Relaxed structures: Fe2O3

Films of Fe2O3 with (0001) faces were cut to different thicknesses. Each has the bulk's composition, and bare surfaces. The in-plane lattice was held at the bulk's, and all atoms relaxed.

The (0001) surface of Fe2O3 (R-3c), 6.6 Å film, spin-polarized, relaxed in PBEsol (GPAW):
15
Lattice="4.7286 0 0 -2.3643 4.095 0 0 0 19.2841" pbc="T T F"
Fe 2.364 1.365 7.066
O 0.578 1.337 7.375
O -1.495 2.926 7.375
O 0.917 3.927 7.375
Fe 0 2.73 8.426
Fe 0 0 8.564
O -0.775 1.387 9.642
O 1.551 2.73 9.642
O -0.775 4.073 9.642
Fe 2.364 1.365 10.72
Fe 0 2.73 10.858
O 2.942 0.028 11.909
O 0.917 1.533 11.909
O 3.234 2.534 11.909
Fe 0 0 12.218
